Relaxed structures: ReO3

Hydrostatic pressure was applied to ReO3. The atoms and the lattice relaxed at each pressure.

ReO3 (Pm-3m), relaxed in PBEsol (VASP):
{"group": "Pm-3m", "cell": {"a": 3.768}, "sites": [["O", "3d", 0, 0, 0.5], ["Re", "1a", 0, 0, 0]]}

ReO3 (Pm-3m), relaxed in AM05 (Quantum ESPRESSO):
{"group": "Pm-3m", "cell": {"a": 3.756}, "sites": [["O", "3d", 0, 0, 0.5], ["Re", "1a", 0, 0, 0]]}

ReO3 (Pm-3m), relaxed in SCAN (GPAW):
{"group": "Pm-3m", "cell": {"a": 3.738}, "sites": [["O", "3d", 0, 0, 0.5], ["Re", "1a", 0, 0, 0]]}

ReO3 (Pm-3m), relaxed in optB88-vdW (CP2K):
{"group": "Pm-3m", "cell": {"a": 3.761}, "sites": [["O", "3d", 0, 0, 0.5], ["Re", "1a", 0, 0, 0]]}

ReO3 (Pm-3m), at 5 GPa, relaxed in PBEsol (VASP):
{"group": "Pm-3m", "cell": {"a": 3.745}, "sites": [["O", "3d", 0, 0, 0.5], ["Re", "1a", 0, 0, 0]]}

ReO3 (Pm-3m), at 5 GPa, relaxed in AM05 (Quantum ESPRESSO):
{"group": "Pm-3m", "cell": {"a": 3.733}, "sites": [["O", "3d", 0, 0, 0.5], ["Re", "1a", 0, 0, 0]]}

ReO3 (Pm-3m), at 5 GPa, relaxed in SCAN (GPAW):
{"group": "Pm-3m", "cell": {"a": 3.714}, "sites": [["O", "3d", 0, 0, 0.5], ["Re", "1a", 0, 0, 0]]}

ReO3 (Pm-3m), at 5 GPa, relaxed in optB88-vdW (CP2K):
{"group": "Pm-3m", "cell": {"a": 3.737}, "sites": [["O", "3d", 0, 0, 0.5], ["Re", "1a", 0, 0, 0]]}

ReO3 (Pm-3m), at 10 GPa, relaxed in PBEsol (VASP):
{"group": "Pm-3m", "cell": {"a": 3.723}, "sites": [["O", "3d", 0, 0, 0.5], ["Re", "1a", 0, 0, 0]]}

ReO3 (Pm-3m), at 10 GPa, relaxed in AM05 (Quantum ESPRESSO):
{"group": "Pm-3m", "cell": {"a": 3.712}, "sites": [["O", "3d", 0, 0, 0.5], ["Re", "1a", 0, 0, 0]]}

ReO3 (Pm-3m), at 10 GPa, relaxed in SCAN (GPAW):
{"group": "Pm-3m", "cell": {"a": 3.693}, "sites": [["O", "3d", 0, 0, 0.5], ["Re", "1a", 0, 0, 0]]}

ReO3 (Pm-3m), at 10 GPa, relaxed in optB88-vdW (CP2K):
{"group": "Pm-3m", "cell": {"a": 3.714}, "sites": [["O", "3d", 0, 0, 0.5], ["Re", "1a", 0, 0, 0]]}

ReO3 (Pm-3m), at 15 GPa, relaxed in PBEsol (VASP):
{"group": "Pm-3m", "cell": {"a": 3.703}, "sites": [["O", "3d", 0, 0, 0.5], ["Re", "1a", 0, 0, 0]]}

ReO3 (Pm-3m), at 15 GPa, relaxed in AM05 (Quantum ESPRESSO):
{"group": "Pm-3m", "cell": {"a": 3.692}, "sites": [["O", "3d", 0, 0, 0.5], ["Re", "1a", 0, 0, 0]]}

ReO3 (Pm-3m), at 15 GPa, relaxed in SCAN (GPAW):
{"group": "Pm-3m", "cell": {"a": 3.673}, "sites": [["O", "3d", 0, 0, 0.5], ["Re", "1a", 0, 0, 0]]}

ReO3 (Pm-3m), at 15 GPa, relaxed in optB88-vdW (CP2K):
{"group": "Pm-3m", "cell": {"a": 3.694}, "sites": [["O", "3d", 0, 0, 0.5], ["Re", "1a", 0, 0, 0]]}
